Relaxed structures: BaSrTi2O6

The amount of As in BaSrTi2O6 was varied, by putting it in place of one O atom (5-fold site) in cells of 40 and 10 atoms. In each cell the atoms and the lattice relaxed.

As substituting for O (5-fold site) in BaSrTi2O6 (I4mm), 4.17% As, spin-polarized, relaxed in PBE (Quantum ESPRESSO):
40
Lattice="-7.7664 -0.0003 0.021 0.0003 7.816 0.0023 -3.8704 3.9054 -9.5767" pbc="T T T"
O -7.693 5.855 -9.465
O -5.879 3.815 -9.299
O -4.071 5.851 -9.298
O -5.878 7.89 -9.295
O -3.788 9.761 -9.171
O -9.751 4.17 -8.87
O -9.753 7.536 -8.865
Ti -3.845 3.909 -8.788
Ti -7.676 4.086 -8.769
Ti -7.676 7.624 -8.766
Ti -3.845 7.817 -8.786
O -3.996 3.902 -7.009
O -7.621 3.957 -6.977
O -7.623 7.757 -6.975
O -3.997 7.819 -7.006
Ba -9.684 9.768 -6.666
Ba -5.743 5.859 -6.476
Sr -9.695 5.861 -6.377
Sr -5.799 9.767 -6.383
O -9.667 3.914 -4.774
O -9.666 7.803 -4.772
O -3.873 9.767 -4.809
O -7.721 1.951 -4.724
O -5.799 3.908 -4.498
O -7.758 5.857 -4.512
O -3.842 5.86 -4.489
O -5.8 7.809 -4.498
Ti -7.789 3.838 -4.273
Ti -3.776 3.813 -4.283
Ti -7.789 7.885 -4.272
Ti -3.775 7.905 -4.282
Sr -5.829 5.86 -2.842
O -3.678 3.675 -2.537
O -7.82 3.813 -2.48
O -7.819 7.907 -2.479
O -3.679 8.043 -2.536
Ba -1.824 5.859 -1.797
Ba -5.847 1.952 -1.661
Sr -1.923 1.95 -1.51
As -4.535 5.857 -0.199

As substituting for O (5-fold site) in BaSrTi2O6 (I4mm), 16.7% As, spin-polarized, relaxed in PBE (Quantum ESPRESSO):
10
Lattice="-3.7113 4.4105 -0.0021 -3.7113 -4.4105 -0.0021 3.7138 0 5.2065" pbc="T T T"
O -5.544 -0.142 0.076
O -1.833 0.142 0.078
Ti -0.105 -0.359 0.696
Ti -3.816 0.359 0.694
As -3.347 -2.205 0.893
O -0.174 -0.632 2.424
O -3.885 0.632 2.422
Ba -1.83 2.205 3.211
Sr -1.705 -2.205 3.703
O -0.021 2.205 5.15
